Relaxed structures: TiSi2

In TiSi2, every Ti atom was replaced by Ge, Mo or W. Each began in the structure of TiSi2, and the atoms and the lattice relaxed within its symmetry.

TiSi2 (Cmcm), relaxed in r2SCAN (VASP):
{"group": "Cmcm", "cell": {"a": 3.529, "b": 13.539, "c": 3.565}, "sites": [["Si", "4c", 0, 0.2498, 0.25], ["Si", "4c", 0, 0.4418, 0.75], ["Ti", "4c", 0, 0.1032, 0.75]]}

GeSi2 (Cmcm), unstable to distortion according to a learned potential, relaxed in r2SCAN (VASP):
{"group": "Cmcm", "cell": {"a": 3.438, "b": 17.315, "c": 3.463}, "sites": [["Ge", "4c", 0, 0.1123, 0.75], ["Si", "4c", 0, 0.2674, 0.25], ["Si", "4c", 0, 0.4511, 0.75]]}

GeSi2 (Cmcm), unstable to distortion according to a learned potential, relaxed in PBEsol (VASP):
{"group": "Cmcm", "cell": {"a": 3.448, "b": 16.974, "c": 3.452}, "sites": [["Ge", "4c", 0, 0.1117, 0.75], ["Si", "4c", 0, 0.2672, 0.25], ["Si", "4c", 0, 0.4493, 0.75]]}

MoSi2 (Cmcm), relaxed in r2SCAN (VASP):
{"group": "Cmcm", "cell": {"a": 3.216, "b": 12.355, "c": 4.101}, "sites": [["Mo", "4c", 0, 0.1013, 0.75], ["Si", "4c", 0, 0.2357, 0.25], ["Si", "4c", 0, 0.4362, 0.75]]}

MoSi2 (Cmcm), relaxed in PBEsol (VASP):
{"group": "Cmcm", "cell": {"a": 3.19, "b": 12.322, "c": 4.117}, "sites": [["Mo", "4c", 0, 0.1007, 0.75], ["Si", "4c", 0, 0.2356, 0.25], ["Si", "4c", 0, 0.4353, 0.75]]}

WSi2 (Cmcm), relaxed in r2SCAN (VASP):
{"group": "Cmcm", "cell": {"a": 3.209, "b": 12.28, "c": 4.16}, "sites": [["Si", "4c", 0, 0.2341, 0.25], ["Si", "4c", 0, 0.4355, 0.75], ["W", "4c", 0, 0.1009, 0.75]]}

WSi2 (Cmcm), relaxed in PBEsol (VASP):
{"group": "Cmcm", "cell": {"a": 3.192, "b": 12.27, "c": 4.17}, "sites": [["Si", "4c", 0, 0.2344, 0.25], ["Si", "4c", 0, 0.4346, 0.75], ["W", "4c", 0, 0.1003, 0.75]]}

MoSi2 (Cmcm), held on the lattice of TiSi2, relaxed in r2SCAN (VASP):
{"group": "Cmcm", "cell": {"a": 3.529, "b": 13.54, "c": 3.565}, "sites": [["Mo", "4c", 0, 0.1138, 0.75], ["Si", "4c", 0, 0.2484, 0.25], ["Si", "4c", 0, 0.44, 0.75]]}

MoSi2 (Cmcm), held on the lattice of TiSi2, relaxed in PBEsol (VASP):
{"group": "Cmcm", "cell": {"a": 3.517, "b": 13.353, "c": 3.557}, "sites": [["Mo", "4c", 0, 0.1116, 0.75], ["Si", "4c", 0, 0.2481, 0.25], ["Si", "4c", 0, 0.4382, 0.75]]}
